Crystal record: YSc4Ru5 (P4/mmm)

YSc4Ru5 was modelled from YSc4Ir5 (P4/mmm) by replacing Ir by Ru.

r2SCAN: meta-GGA DFT (VASP), gave the structure
PBEsol: plane-wave DFT (VASP), relaxed for itself
MACE-MPA-0: machine-learned potential, relaxed for itself

Computing times, on virtual CPUs of a shared Intel Xeon server
Method | k-points | One run
r2SCAN (VASP) | 10×10×2 | 3.4 min on 8 CPUs
PBEsol (VASP) | 10×10×2 | 99 s on 4 CPUs
MACE-MPA-0 | n/a | under 1 s on 1 CPU
One run is the wall time to compute the 10-atom cell from scratch, at fixed geometry with those k-points, plus any analysis of its bands, orbitals and charges, which differs between methods.

In a related crystal, the density of states at E_F still moved on a denser k-mesh. The density of states is a broadened average over interpolated bands, and can be 20% or more from the value at the Fermi level itself.

The crystal is tetragonal (P4/mmm). Its primitive cell in extended XYZ format, in Å:
10
Lattice="-3.2355 0 0 0 -3.2355 0 0 0 16.2048" pbc="T T T"
Sc 0 0 3.347
Sc 0 0 12.858
Sc 0 0 6.518
Sc 0 0 9.687
Y 0 0 0
Ru -1.618 -1.618 8.102
Ru -1.618 -1.618 1.778
Ru -1.618 -1.618 14.427
Ru -1.618 -1.618 4.931
Ru -1.618 -1.618 11.274

At 0 K, MACE-MPA-0 finds no imaginary vibration in a supercell of 40 atoms.

Method | Formation energy (eV/atom) | Volume per atom (Å³) | Bulk modulus (GPa) | Density of states at E_F (states/eV per atom)
r2SCAN | −0.501 | 16.96 | n/a | 0.86
PBEsol | −0.418 | 16.47 | n/a | 0.98
MACE-MPA-0 | −0.463 | 17.29 | 131 | n/a

It has no band gap in r2SCAN, and the states at the Fermi level are mainly Ru d.